Computed properties of Y3LuAs2SbBi (Pm)

Y3LuAs2SbBi was derived from La4As2SbBi (P2/m) by replacing La by Lu, then replacing 75% of the Lu by Y in an ordered pattern.

How was it computed?
Structure relaxed by r2SCAN in the program VASP. Also run on that structure: BEEF-vdW (VASP). Relaxed separately: PBEsol (VASP) and the machine-learned potential PET-OMat-S.

Computing times, on virtual CPUs of a shared AMD EPYC server
Method | k-points | One run
r2SCAN (VASP) | 6×10×6 | 3.3 min on 12 CPUs
PBEsol (VASP) | 6×10×6 | 3 min on 6 CPUs
BEEF-vdW (VASP) | 6×10×6 | 9.1 min on 2 CPUs
PET-OMat-S | n/a | under 1 s on 1 CPU
One run is the wall time to compute the 8-atom cell from scratch, at fixed geometry with those k-points, plus any analysis of its bands, orbitals and charges, which differs between methods.

BEEF-vdW is a GGA with nonlocal correlation for dispersion forces, fitted with surface chemistry in mind. The density of states is a broadened average over interpolated bands, and can be 20% or more from the value at the Fermi level itself. The k-mesh alone can make changes of about 3% in the density of states, so its trend here is hardly resolved.

Where are the atoms?
data_Y3LuAs2SbBi
_symmetry_space_group_name_H-M 'Pm'
_symmetry_Int_Tables_number 6
_cell_length_a 7.328
_cell_length_b 4.23
_cell_length_c 7.416
_cell_angle_alpha 90
_cell_angle_beta 109.25
_cell_angle_gamma 90
loop_
_atom_site_label
_atom_site_fract_x
_atom_site_fract_y
_atom_site_fract_z
As1 0.9984 0.5 0.5022
As2 0.5036 0 0.5036
Sb1 0.5027 0.5 0.9983
Y1 0.246 0 0.7325
Y2 0.7548 0 0.2698
Y3 0.2588 0.5 0.2692
Lu1 0.7402 0.5 0.7283
Bi1 0.9957 0 0.9961

What does the calculation predict?
Method | Formation energy (eV/atom) | Volume per atom (Å³) | Bulk modulus (GPa) | Density of states within 0.4 eV of E_F (states/eV per atom)
r2SCAN | −1.489 | 27.13 | n/a | 0.13
PBEsol | −1.271 | 26.06 | n/a | 0.20
PET-OMat-S | −1.234 | 27.25 | 64 | n/a
BEEF-vdW | n/a | n/a | n/a | 0.18

It has no band gap in r2SCAN.

What is known of its stability?
At 0 K, PET-OMat-S finds no imaginary vibration in a supercell of 16 atoms.